Relaxed structures: MgPtIn

The outermost plane of In on both faces of a (110) film of MgPtIn was replaced by Ga, Cd or Pb. The film has 15 atoms in its cell. They relaxed, at the in-plane lattice that an earlier step gave it.

A (110) film of MgPtIn, about 11 Å thick, relaxed in PBEsol:
15
Lattice="6.2951 0 0 0 4.4513 0 0 0 21.9031" pbc="T T F"
In 6.259 2.226 6.49
Pt 4.744 0 6.615
Mg 3.222 2.226 6.581
Pt 1.557 2.226 8.668
In 3.13 0 8.755
Mg 6.285 0 8.767
Pt 4.71 0 10.952
In 0.001 2.226 10.952
Mg 3.125 2.226 10.952
In 3.13 0 13.148
Mg 6.285 0 13.136
Pt 1.557 2.226 13.235
Pt 4.744 0 15.288
Mg 3.222 2.226 15.322
In 6.259 2.226 15.413

A (110) film of MgPtIn, about 11 Å thick, with Ga for the outermost In, relaxed in PBEsol:
15
Lattice="6.2951 0 0 0 4.4513 0 0 0 21.9228" pbc="T T F"
Mg 3.257 2.226 6.619
Pt 4.872 0 6.701
Ga 6.057 2.226 6.902
Pt 1.539 2.226 8.64
Mg 0.053 0 8.848
In 3.137 0 8.752
Pt 4.705 0 10.961
Mg 3.109 2.226 10.961
In 6.291 2.226 10.961
Mg 0.053 0 13.075
In 3.137 0 13.171
Pt 1.539 2.226 13.283
Ga 6.057 2.226 15.021
Pt 4.872 0 15.222
Mg 3.257 2.226 15.304

A (110) film of MgPtIn, about 11 Å thick, with Cd for the outermost In, relaxed in PBEsol:
15
Lattice="6.2951 0 0 0 4.4513 0 0 0 21.9228" pbc="T T F"
Pt 4.683 0 6.617
Mg 3.24 2.226 6.637
Cd 6.244 2.226 6.559
Mg 6.29 0 8.718
Pt 1.581 2.226 8.73
In 3.125 0 8.777
Pt 4.742 0 10.961
In 0.01 2.226 10.961
Mg 3.149 2.226 10.961
In 3.125 0 13.146
Mg 6.29 0 13.205
Pt 1.581 2.226 13.193
Pt 4.683 0 15.306
Mg 3.24 2.226 15.285
Cd 6.244 2.226 15.363

A (110) film of MgPtIn, about 11 Å thick, with Pb for the outermost In, relaxed in PBEsol:
15
Lattice="6.2951 0 0 0 4.4513 0 0 0 21.9228" pbc="T T F"
Pb 0.087 2.226 6.266
Pt 4.78 0 6.634
Mg 3.284 2.226 6.654
In 3.087 0 8.738
Pt 1.514 2.226 8.695
Mg 6.248 0 8.78
Pt 4.629 0 10.961
Mg 3.065 2.226 10.961
In 6.24 2.226 10.961
Mg 6.248 0 13.143
In 3.087 0 13.185
Pt 1.514 2.226 13.228
Pt 4.78 0 15.289
Mg 3.284 2.226 15.269
Pb 0.087 2.226 15.657
